PdPt3Si4 (Cc)

PdPt3Si4 was built from PtSi (Pnma) by replacing 25% of the Pt by Pd in an ordered pattern, then rearranging the Pd and Pt atoms into a pattern of space group Cc.

How was it computed?
The geometry is from r2SCAN (our DFT code, 500 eV cutoff) under symmetry constraints. Single-point runs followed with the hybrid HISS (our DFT code). Values from PBEsol (our DFT code) and the machine-learned potential PET-OMat-S follow a separate relaxation.

Computing times, on virtual CPUs of a shared AMD EPYC server
Method | k-points | One run
r2SCAN (our DFT code) | 6×6×6 | 2.6 min on 2 CPUs
r2SCAN (VASP) | 6×6×6 | not given
PBEsol (our DFT code) | 6×6×6 | 3.2 min on 1 CPU
rMS-RPBEl (VASP) | 6×6×6 | not given
HISS (our DFT code) | 6×6×6 | 2.7 min on 12 CPUs
HSE06 (our DFT code) | 6×6×6 | 2.2 min on 12 CPUs
PET-OMat-S | n/a | under 1 s on 1 CPU
One run is the wall time to compute the 16-atom cell from scratch, at fixed geometry with those k-points, plus any analysis of its bands, orbitals and charges, which differs between methods.

HISS tends to make a metal's bands too wide and its moments too large, so a GGA is often nearer to measurement. HISS is a doubly range-separated hybrid on PBE, with exact exchange only at middle range. The density of states is a broadened average over interpolated bands, and can be 20% or more from the value at the Fermi level itself. The k-mesh alone can make changes of about 3% in the density of states, so its trend here is hardly resolved.

Where are the atoms?
Monoclinic, Cc (No. 9), with a = 7.164 Å, b = 11.198 Å, c = 6.969 Å, β = 120.9°
Si 4a (0.460, 0.4652, 0.418), 4a (0.458, 0.0352, 0.921), 4a (0.292, 0.7142, 0.082), 4a (0.288, 0.2121, 0.079)
Pd 4a (0.095, 0.1243, 0.690)
Pt 4a (0.097, 0.3772, 0.196), 4a (0.152, 0.1243, 0.306), 4a (0.154, 0.6293, 0.307)

What does the calculation predict?
Formation energy (eV/atom): r2SCAN gives −0.655, PBEsol gives −0.715, PET-OMat-S gives −0.638
Volume per atom (Å³): r2SCAN gives 14.99, PBEsol gives 14.80, PET-OMat-S gives 15.26
Bulk modulus (GPa): PET-OMat-S gives 167
Density of states within 0.4 eV of E_F (states/eV per atom): r2SCAN gives 0.23, PBEsol gives 0.25, HISS gives 0.19

It has no band gap in r2SCAN. It has none in HISS or HSE06 either.

What is known of its stability?
At 0 K, PET-OMat-S finds no imaginary vibration in a supercell of 64 atoms.